Relaxed structures: LiBeAs

Biaxial strain was applied to LiBeAs in the (100) plane. Positive strain is tensile. The atoms and the rest of the lattice relaxed, so that the only stress is the imposed one.

LiBeAs (P4/nmm), relaxed in PBEsol (VASP):
{"group": "P4/nmm", "origin": 2, "cell": {"a": 3.717, "c": 6.152}, "sites": [["As", "2c", 0.25, 0.25, 0.2253], ["Be", "2a", 0.25, 0.75, 0], ["Li", "2c", 0.25, 0.25, 0.6539]]}

LiBeAs (P4/nmm), relaxed in r2SCAN+D3(BJ) (GPAW):
{"group": "P4/nmm", "origin": 2, "cell": {"a": 3.718, "c": 6.139}, "sites": [["As", "2c", 0.25, 0.25, 0.2245], ["Be", "2a", 0.25, 0.75, 0], ["Li", "2c", 0.25, 0.25, 0.6508]]}

LiBeAs (P4/nmm), -3% biaxial strain in the (100) plane, relaxed in PBEsol (VASP):
{"group": "Pmmn", "origin": 2, "cell": {"a": 3.606, "b": 3.739, "c": 5.968}, "sites": [["As", "2b", 0.25, 0.75, 0.769], ["Be", "2a", 0.25, 0.25, 0.9994], ["Li", "2b", 0.25, 0.75, 0.3424]]}

LiBeAs (P4/nmm), -3% biaxial strain in the (100) plane, relaxed in LDA (Quantum ESPRESSO):
{"group": "Pmmn", "origin": 2, "cell": {"a": 3.567, "b": 3.698, "c": 5.878}, "sites": [["As", "2b", 0.25, 0.75, 0.7676], ["Be", "2a", 0.25, 0.25, 0.9993], ["Li", "2b", 0.25, 0.75, 0.3419]]}

LiBeAs (P4/nmm), -3% biaxial strain in the (100) plane, relaxed in r2SCAN+D3(BJ) (GPAW):
{"group": "Pmmn", "origin": 2, "cell": {"a": 3.607, "b": 3.738, "c": 5.955}, "sites": [["As", "2b", 0.25, 0.75, 0.77], ["Be", "2a", 0.25, 0.25, 0.9996], ["Li", "2b", 0.25, 0.75, 0.3454]]}

LiBeAs (P4/nmm), -1.5% biaxial strain in the (100) plane, relaxed in PBEsol (VASP):
{"group": "Pmmn", "origin": 2, "cell": {"a": 3.662, "b": 3.728, "c": 6.06}, "sites": [["As", "2b", 0.25, 0.75, 0.7718], ["Be", "2a", 0.25, 0.25, 0.9998], ["Li", "2b", 0.25, 0.75, 0.3445]]}

LiBeAs (P4/nmm), -1.5% biaxial strain in the (100) plane, relaxed in LDA (Quantum ESPRESSO):
{"group": "Pmmn", "origin": 2, "cell": {"a": 3.622, "b": 3.687, "c": 5.969}, "sites": [["As", "2b", 0.25, 0.75, 0.7704], ["Be", "2a", 0.25, 0.25, 0.9998], ["Li", "2b", 0.25, 0.75, 0.3443]]}

LiBeAs (P4/nmm), -1.5% biaxial strain in the (100) plane, relaxed in r2SCAN+D3(BJ) (GPAW):
{"group": "Pmmn", "origin": 2, "cell": {"a": 3.662, "b": 3.728, "c": 6.047}, "sites": [["As", "2b", 0.25, 0.75, 0.7727], ["Be", "2a", 0.25, 0.25, 0], ["Li", "2b", 0.25, 0.75, 0.3475]]}

LiBeAs (P4/nmm), +1.5% biaxial strain in the (100) plane, relaxed in PBEsol (VASP):
{"group": "Pmmn", "origin": 2, "cell": {"a": 3.708, "b": 3.773, "c": 6.244}, "sites": [["As", "2b", 0.25, 0.75, 0.7775], ["Be", "2a", 0.25, 0.25, 0], ["Li", "2b", 0.25, 0.75, 0.3471]]}

LiBeAs (P4/nmm), +1.5% biaxial strain in the (100) plane, relaxed in LDA (Quantum ESPRESSO):
{"group": "Pmmn", "origin": 2, "cell": {"a": 3.668, "b": 3.732, "c": 6.15}, "sites": [["As", "2b", 0.25, 0.75, 0.7762], ["Be", "2a", 0.25, 0.25, 0], ["Li", "2b", 0.25, 0.75, 0.3475]]}

LiBeAs (P4/nmm), +1.5% biaxial strain in the (100) plane, relaxed in r2SCAN+D3(BJ) (GPAW):
{"group": "Pmmn", "origin": 2, "cell": {"a": 3.709, "b": 3.774, "c": 6.231}, "sites": [["As", "2b", 0.25, 0.75, 0.7781], ["Be", "2a", 0.25, 0.25, 0.0002], ["Li", "2b", 0.25, 0.75, 0.3503]]}

LiBeAs (P4/nmm), +3% biaxial strain in the (100) plane, relaxed in PBEsol (VASP):
{"group": "Pmmn", "origin": 2, "cell": {"a": 3.7, "b": 3.829, "c": 6.337}, "sites": [["As", "2b", 0.25, 0.75, 0.7804], ["Be", "2a", 0.25, 0.25, 0.0003], ["Li", "2b", 0.25, 0.75, 0.3474]]}

LiBeAs (P4/nmm), +3% biaxial strain in the (100) plane, relaxed in LDA (Quantum ESPRESSO):
{"group": "Pmmn", "origin": 2, "cell": {"a": 3.661, "b": 3.788, "c": 6.241}, "sites": [["As", "2b", 0.25, 0.75, 0.779], ["Be", "2a", 0.25, 0.25, 0.0002], ["Li", "2b", 0.25, 0.75, 0.3482]]}

LiBeAs (P4/nmm), +3% biaxial strain in the (100) plane, relaxed in r2SCAN+D3(BJ) (GPAW):
{"group": "Pmmn", "origin": 2, "cell": {"a": 3.702, "b": 3.83, "c": 6.323}, "sites": [["As", "2b", 0.25, 0.75, 0.7808], ["Be", "2a", 0.25, 0.25, 0.0007], ["Li", "2b", 0.25, 0.75, 0.3508]]}

LiBeAs (P4/nmm), +3% biaxial strain in the (100) plane, other dimensions held, relaxed in PBEsol (VASP):
{"group": "Pmmn", "origin": 2, "cell": {"a": 3.717, "b": 3.829, "c": 6.337}, "sites": [["As", "2b", 0.25, 0.75, 0.7807], ["Be", "2a", 0.25, 0.25, 0.0003], ["Li", "2b", 0.25, 0.75, 0.3473]]}

LiBeAs (P4/nmm), +3% biaxial strain in the (100) plane, other dimensions held, relaxed in LDA (Quantum ESPRESSO):
{"group": "Pmmn", "origin": 2, "cell": {"a": 3.677, "b": 3.788, "c": 6.241}, "sites": [["As", "2b", 0.25, 0.75, 0.7793], ["Be", "2a", 0.25, 0.25, 0.0002], ["Li", "2b", 0.25, 0.75, 0.3481]]}

LiBeAs (P4/nmm), +3% biaxial strain in the (100) plane, other dimensions held, relaxed in r2SCAN+D3(BJ) (GPAW):
{"group": "Pmmn", "origin": 2, "cell": {"a": 3.718, "b": 3.83, "c": 6.323}, "sites": [["As", "2b", 0.25, 0.75, 0.781], ["Be", "2a", 0.25, 0.25, 0.0007], ["Li", "2b", 0.25, 0.75, 0.3508]]}
